Relaxed structures: Ta2MoOs

In Ta2MoOs, a fraction x of the Ta atoms was replaced by V. Every composition used one cell of 16 atoms with 8 of these sites, and the atoms and the lattice relaxed.

Ta5V3Mo4Os4 (P-43m), relaxed in PBEsol (VASP):
{"group": "P-43m", "cell": {"a": 6.236}, "sites": [["Mo", "4e", 0.2467, 0.2467, 0.2467], ["Os", "4e", 0.2485, 0.2485, 0.7515], ["Ta", "1a", 0, 0, 0], ["Ta", "1b", 0.5, 0.5, 0.5], ["Ta", "3c", 0, 0.5, 0.5], ["V", "3d", 0, 0, 0.5]]}

Ta3V5Mo4Os4 (P-43m), relaxed in PBEsol (VASP):
{"group": "P-43m", "cell": {"a": 6.154}, "sites": [["Mo", "4e", 0.2546, 0.2546, 0.2546], ["Os", "4e", 0.2519, 0.2519, 0.7481], ["Ta", "3d", 0, 0, 0.5], ["V", "1a", 0, 0, 0], ["V", "1b", 0.5, 0.5, 0.5], ["V", "3c", 0, 0.5, 0.5]]}

TaV3Mo2Os2 (Pn-3m), relaxed in PBEsol (VASP):
{"group": "Pn-3m", "origin": 2, "cell": {"a": 6.113}, "sites": [["Mo", "4c", 0, 0, 0.5], ["Os", "4b", 0, 0, 0], ["Ta", "2a", 0.25, 0.25, 0.25], ["V", "6d", 0.25, 0.25, 0.75]]}

V2MoOs (Fm-3m), relaxed in r2SCAN (VASP):
{"group": "Fm-3m", "cell": {"a": 6.057}, "sites": [["Mo", "4a", 0, 0, 0], ["Os", "4b", 0, 0, 0.5], ["V", "8c", 0.25, 0.25, 0.25]]}

V2MoOs (Fm-3m), relaxed in PBEsol (VASP):
{"group": "Fm-3m", "cell": {"a": 6.018}, "sites": [["Mo", "4a", 0, 0, 0], ["Os", "4b", 0, 0, 0.5], ["V", "8c", 0.25, 0.25, 0.25]]}
